Relaxed structures: ZrSeTe

A second layer was laid on a sheet of ZrSeTe, in different stackings. The atoms and the in-plane lattice relaxed, and the threefold axis kept the layers from sliding.

A sheet of ZrSeTe, relaxed in PBE+D3(BJ) (GPAW):
3
Lattice="3.7584 0 0 -1.8792 3.2548 0 0 0 16.5411" pbc="T T F"
Te 1.879 1.085 6.492
Zr 0 2.17 8.464
Se 1.879 1.085 10.039

A sheet of ZrSeTe, two layers, parallel, Te over Se, relaxed in PBE+D3(BJ) (GPAW):
6
Lattice="3.7486 0 0 -1.8743 3.2464 0 0 0 23.8044" pbc="T T F"
Te 0 0 6.526
Zr 1.874 1.082 8.508
Se 0 0 10.079
Te 0 0 13.727
Zr 1.874 1.082 15.696
Se 0 0 17.277

A sheet of ZrSeTe, two layers, parallel, Te over a hollow, relaxed in PBE+D3(BJ) (GPAW):
6
Lattice="3.7493 0 0 -1.8746 3.247 0 0 0 23.1044" pbc="T T F"
Te 0 0 6.484
Zr 1.875 1.082 8.461
Se 0 0 10.037
Te 0 2.165 13.071
Zr 0 0 15.041
Se 0 2.165 16.618

A sheet of ZrSeTe, two layers, turned 180°, Te over Zr, relaxed in PBE+D3(BJ) (GPAW):
6
Lattice="3.753 0 0 -1.8765 3.2502 0 0 0 23.1044" pbc="T T F"
Te 0 0 6.444
Zr 1.877 1.083 8.418
Se 0 0 9.991
Te 1.877 1.083 13.115
Zr 0 0 15.084
Se 1.877 1.083 16.661

A sheet of ZrSeTe, two layers, turned 180°, Te over a hollow, relaxed in PBE+D3(BJ) (GPAW):
6
Lattice="3.7492 0 0 -1.8746 3.2469 0 0 0 23.1044" pbc="T T F"
Te 0 0 6.536
Zr 1.875 1.082 8.511
Se 0 0 10.086
Te 0 2.165 13.023
Zr 1.875 1.082 14.988
Se 0 2.165 16.569
